Relaxed structures: MgHg2Cd2S5

In MgHg2Cd2S5, every Mg atom was replaced by Be, Ca or Sn. Each began in the structure of MgHg2Cd2S5, and the atoms and the lattice relaxed within its symmetry.

MgHg2Cd2S5 (Imm2), relaxed in r2SCAN-L (VASP):
{"group": "Imm2", "cell": {"a": 4.156, "b": 4.16, "c": 29.275}, "sites": [["Cd", "2b", 0, 0.5, 0.0962], ["Cd", "2b", 0, 0.5, 0.6975], ["Hg", "2b", 0, 0.5, 0.3002], ["Hg", "2b", 0, 0.5, 0.9048], ["Mg", "2b", 0, 0.5, 0.5012], ["S", "2a", 0, 0, 0.0454], ["S", "2a", 0, 0, 0.2478], ["S", "2a", 0, 0, 0.4575], ["S", "2a", 0, 0, 0.6469], ["S", "2a", 0, 0, 0.8526]]}

MgHg2Cd2S5 (Imm2), relaxed in LDA (SIESTA):
{"group": "Imm2", "cell": {"a": 4.094, "b": 4.096, "c": 28.535}, "sites": [["Cd", "2b", 0, 0.5, 0.3017], ["Cd", "2b", 0, 0.5, 0.9022], ["Hg", "2b", 0, 0.5, 0.0968], ["Hg", "2b", 0, 0.5, 0.7001], ["Mg", "2b", 0, 0.5, 0.4992], ["S", "2a", 0, 0, 0.0453], ["S", "2a", 0, 0, 0.2516], ["S", "2a", 0, 0, 0.4527], ["S", "2a", 0, 0, 0.6485], ["S", "2a", 0, 0, 0.8519]]}

BeHg2Cd2S5 (Imm2), relaxed in PBEsol (our DFT code):
{"group": "Imm2", "cell": {"a": 3.925, "b": 3.932, "c": 29.143}, "sites": [["Be", "2b", 0, 0.5, 0.4992], ["Cd", "2b", 0, 0.5, 0.3045], ["Cd", "2b", 0, 0.5, 0.911], ["Hg", "2b", 0, 0.5, 0.0881], ["Hg", "2b", 0, 0.5, 0.6969], ["S", "2a", 0, 0, 0.0335], ["S", "2a", 0, 0, 0.2515], ["S", "2a", 0, 0, 0.4647], ["S", "2a", 0, 0, 0.6427], ["S", "2a", 0, 0, 0.8579]]}

BeHg2Cd2S5 (Imm2), relaxed in r2SCAN (our DFT code):
{"group": "Imm2", "cell": {"a": 3.95, "b": 3.957, "c": 29.525}, "sites": [["Be", "2a", 0, 0, 0.4992], ["Cd", "2a", 0, 0, 0.3045], ["Cd", "2a", 0, 0, 0.9109], ["Hg", "2a", 0, 0, 0.0882], ["Hg", "2a", 0, 0, 0.6969], ["S", "2b", 0, 0.5, 0.0336], ["S", "2b", 0, 0.5, 0.2516], ["S", "2b", 0, 0.5, 0.4645], ["S", "2b", 0, 0.5, 0.6427], ["S", "2b", 0, 0.5, 0.8578]]}

BeHg2Cd2S5 (Imm2), relaxed in r2SCAN-L (VASP):
{"group": "Imm2", "cell": {"a": 3.953, "b": 3.96, "c": 29.812}, "sites": [["Be", "2b", 0, 0.5, 0.4988], ["Cd", "2b", 0, 0.5, 0.3051], ["Cd", "2b", 0, 0.5, 0.9113], ["Hg", "2b", 0, 0.5, 0.0874], ["Hg", "2b", 0, 0.5, 0.6972], ["S", "2a", 0, 0, 0.0323], ["S", "2a", 0, 0, 0.2523], ["S", "2a", 0, 0, 0.4648], ["S", "2a", 0, 0, 0.6425], ["S", "2a", 0, 0, 0.8583]]}

CaHg2Cd2S5 (Imm2), relaxed in PBEsol (our DFT code):
{"group": "Imm2", "cell": {"a": 4.199, "b": 4.201, "c": 29.45}, "sites": [["Ca", "2a", 0, 0, 0.4994], ["Cd", "2a", 0, 0, 0.2991], ["Cd", "2a", 0, 0, 0.895], ["Hg", "2a", 0, 0, 0.1042], ["Hg", "2a", 0, 0, 0.7022], ["S", "2b", 0, 0.5, 0.0553], ["S", "2b", 0, 0.5, 0.2512], ["S", "2b", 0, 0.5, 0.4432], ["S", "2b", 0, 0.5, 0.6532], ["S", "2b", 0, 0.5, 0.847]]}

CaHg2Cd2S5 (Imm2), relaxed in r2SCAN (our DFT code):
{"group": "Imm2", "cell": {"a": 4.239, "b": 4.241, "c": 29.697}, "sites": [["Ca", "2a", 0, 0, 0.4994], ["Cd", "2a", 0, 0, 0.2991], ["Cd", "2a", 0, 0, 0.895], ["Hg", "2a", 0, 0, 0.1044], ["Hg", "2a", 0, 0, 0.7023], ["S", "2b", 0, 0.5, 0.0551], ["S", "2b", 0, 0.5, 0.2513], ["S", "2b", 0, 0.5, 0.4433], ["S", "2b", 0, 0.5, 0.6533], ["S", "2b", 0, 0.5, 0.8469]]}

CaHg2Cd2S5 (Imm2), relaxed in r2SCAN-L (VASP):
{"group": "Imm2", "cell": {"a": 4.257, "b": 4.26, "c": 29.755}, "sites": [["Ca", "2b", 0, 0.5, 0.4988], ["Cd", "2b", 0, 0.5, 0.2998], ["Cd", "2b", 0, 0.5, 0.8955], ["Hg", "2b", 0, 0.5, 0.1034], ["Hg", "2b", 0, 0.5, 0.7025], ["S", "2a", 0, 0, 0.0535], ["S", "2a", 0, 0, 0.2522], ["S", "2a", 0, 0, 0.4438], ["S", "2a", 0, 0, 0.653], ["S", "2a", 0, 0, 0.8476]]}

SnHg2Cd2S5 (Imm2), unstable to distortion according to a learned potential, relaxed in PBEsol (our DFT code):
{"group": "Imm2", "cell": {"a": 4.185, "b": 4.186, "c": 30.219}, "sites": [["Cd", "2b", 0, 0.5, 0.1079], ["Cd", "2b", 0, 0.5, 0.7018], ["Hg", "2b", 0, 0.5, 0.2968], ["Hg", "2b", 0, 0.5, 0.8928], ["S", "2a", 0, 0, 0.0607], ["S", "2a", 0, 0, 0.2487], ["S", "2a", 0, 0, 0.441], ["S", "2a", 0, 0, 0.6548], ["S", "2a", 0, 0, 0.8448], ["Sn", "2b", 0, 0.5, 0.5006]]}

SnHg2Cd2S5 (Imm2), unstable to distortion according to a learned potential, relaxed in r2SCAN (our DFT code):
{"group": "Imm2", "cell": {"a": 4.222, "b": 4.222, "c": 30.511}, "sites": [["Cd", "2a", 0, 0, 0.1079], ["Cd", "2a", 0, 0, 0.7018], ["Hg", "2a", 0, 0, 0.2968], ["Hg", "2a", 0, 0, 0.8928], ["S", "2b", 0, 0.5, 0.0606], ["S", "2b", 0, 0.5, 0.2487], ["S", "2b", 0, 0.5, 0.4412], ["S", "2b", 0, 0.5, 0.6549], ["S", "2b", 0, 0.5, 0.8448], ["Sn", "2a", 0, 0, 0.5006]]}

SnHg2Cd2S5 (Imm2), unstable to distortion according to a learned potential, relaxed in r2SCAN-L (VASP):
{"group": "Imm2", "cell": {"a": 4.246, "b": 4.248, "c": 30.6}, "sites": [["Cd", "2b", 0, 0.5, 0.1077], ["Cd", "2b", 0, 0.5, 0.7012], ["Hg", "2b", 0, 0.5, 0.2965], ["Hg", "2b", 0, 0.5, 0.8934], ["S", "2a", 0, 0, 0.0605], ["S", "2a", 0, 0, 0.2479], ["S", "2a", 0, 0, 0.4424], ["S", "2a", 0, 0, 0.6544], ["S", "2a", 0, 0, 0.845], ["Sn", "2b", 0, 0.5, 0.5011]]}

SnHg2Cd2S5 (Imm2), unstable to distortion according to a learned potential, relaxed in rev-vdW-DF2 (CP2K):
{"group": "Imm2", "cell": {"a": 4.256, "b": 4.258, "c": 30.726}, "sites": [["Cd", "2a", 0, 0, 0.1082], ["Cd", "2a", 0, 0, 0.7016], ["Hg", "2a", 0, 0, 0.2964], ["Hg", "2a", 0, 0, 0.8926], ["S", "2b", 0, 0.5, 0.0614], ["S", "2b", 0, 0.5, 0.2482], ["S", "2b", 0, 0.5, 0.4411], ["S", "2b", 0, 0.5, 0.655], ["S", "2b", 0, 0.5, 0.8445], ["Sn", "2a", 0, 0, 0.5009]]}

SnHg2Cd2S5 (Imm2), unstable to distortion according to a learned potential, relaxed in LDA (SIESTA):
{"group": "Imm2", "cell": {"a": 4.15, "b": 4.152, "c": 30.013}, "sites": [["Cd", "2a", 0, 0, 0.2982], ["Cd", "2a", 0, 0, 0.8916], ["Hg", "2a", 0, 0, 0.1075], ["Hg", "2a", 0, 0, 0.7036], ["S", "2b", 0, 0.5, 0.0594], ["S", "2b", 0, 0.5, 0.2516], ["S", "2b", 0, 0.5, 0.4386], ["S", "2b", 0, 0.5, 0.6556], ["S", "2b", 0, 0.5, 0.8449], ["Sn", "2a", 0, 0, 0.499]]}
